ScLaInSn (F-43m)

ScLaInSn was modelled from CaLaInSn (F-43m) by replacing Ca by Sc.

Method
r2SCAN: meta-GGA DFT (our DFT code), gave the structure
HSE06: hybrid DFT (our DFT code), relaxed for itself

Computing times, on virtual CPUs of a shared AMD EPYC server
Method | k-points | One run
r2SCAN (our DFT code) | 9×9×9 | 25 s on 1 CPU
LAK (VASP) | 9×9×9 | not given
HSE06 (our DFT code) | 7×7×7 | 58 s on 4 CPUs
One run is the wall time to compute the 4-atom cell from scratch, at fixed geometry with those k-points, plus any analysis of its bands, orbitals and charges, which differs between methods.

A machine-learned potential finds that this structure, once disturbed, distorts and gains at least 43 meV per atom. The plasma energy is the unscreened one, from the bands' slopes on the Fermi surface, which was sampled on a fine grid of its own, and not on the k-mesh. It is not the plasmon's energy, which is shifted by transitions between bands. Among metals that have been measured, Drude fits to optical data mostly come within 10% of such values for simple and noble metals. They are up to about 40% lower for transition metals and their compounds, and lower still for strongly correlated ones. The product ρλ of resistivity and mean free path follows from the Fermi surface alone, which was sampled on a fine grid of its own, and not on the k-mesh. It assumes one mean free path λ for all electrons, and gives neither ρ nor λ by itself. The smaller it is, the less resistivity a thin film's or wire's surfaces add. As a guide to real films it is rough: among metals that have been measured, fits to resistivity against thickness match it for some, and are larger for most, at times tenfold. HSE06 tends to make a metal's bands too wide and its moments too large, so a GGA is often nearer to measurement.

Structure
The crystal is cubic (F-43m). Its primitive cell in JSON:
{"lattice_angstrom": [[0.0, 3.7752, 3.7752], [3.7752, 0.0, 3.7752], [3.7752, 3.7752, 0.0]], "species": ["Sc", "In", "Sn", "La"], "fractional": [[0.0, 0.0, 0.0], [0.75, 0.75, 0.75], [0.25, 0.25, 0.25], [0.5, 0.5, 0.5]]}

Stability
At 0 K, r2SCAN finds no imaginary vibration at the zone centre, though PBEsol in our DFT code finds it unstable against strain.

Properties
Property | r2SCAN | HSE06
Formation energy (eV/atom) | −0.556 | −0.542
Volume per atom (Å³) | 26.90 | 26.84
Drude plasma energy (mean over directions), in eV | 4.01 | n/a
Resistivity times mean free path, ρλ (mean over directions), in 10⁻¹⁶ Ω m² | 17.4 | n/a

It has no band gap in r2SCAN. It has none in HSE06 either.